Computed properties of ScAu2Zn2Ga (P-3m1)

The starting structure is a calculated one from the Alexandria database (agm004744859).

r2SCAN: meta-GGA DFT (our DFT code), gave the structure
PBEsol: plane-wave DFT (our DFT code), relaxed for itself
SevenNet-l3i5: machine-learned potential, relaxed for itself

Computing times, on virtual CPUs of a shared Intel Xeon server
Method | k-points | One run
r2SCAN (our DFT code) | 10×10×7 | 65 s on 1 CPU
r2SCAN (VASP) | 10×10×7 | not given
PBEsol (our DFT code) | 10×10×7 | 49 s on 1 CPU
TM (VASP) | 10×10×7 | not given
HSE06 (our DFT code) | 10×10×7 | 76 s on 8 CPUs
SevenNet-l3i5 | n/a | under 1 s on 1 CPU
One run is the wall time to compute the 6-atom cell from scratch, at fixed geometry with those k-points, plus any analysis of its bands, orbitals and charges, which differs between methods.

The density of states is a broadened average over interpolated bands, and can be 20% or more from the value at the Fermi level itself.

data_ScAu2Zn2Ga
_symmetry_space_group_name_H-M 'P-3m1'
_symmetry_Int_Tables_number 164
_cell_length_a 4.494
_cell_length_b 4.494
_cell_length_c 5.801
_cell_angle_alpha 90
_cell_angle_beta 90
_cell_angle_gamma 120
loop_
_atom_site_label
_atom_site_fract_x
_atom_site_fract_y
_atom_site_fract_z
Sc1 0 0 0
Zn1 0.6667 0.3333 0.2583
Ga1 0 0 0.5
Au1 0.3333 0.6667 0.2463

Formation energy (eV/atom): r2SCAN gives −0.440, PBEsol gives −0.439, SevenNet-l3i5 gives −0.427
Volume per atom (Å³): r2SCAN gives 16.91, PBEsol gives 16.56, SevenNet-l3i5 gives 17.43
Bulk modulus (GPa): PBEsol gives 107
Density of states at E_F (states/eV per atom): r2SCAN gives 0.35, PBEsol gives 0.37
Highest phonon at Γ (cm⁻¹): PBEsol gives 231, SevenNet-l3i5 gives 201

It has no band gap in r2SCAN. It has none in HSE06 either.

At 0 K, SevenNet-l3i5 finds almost no stiffness against one strain.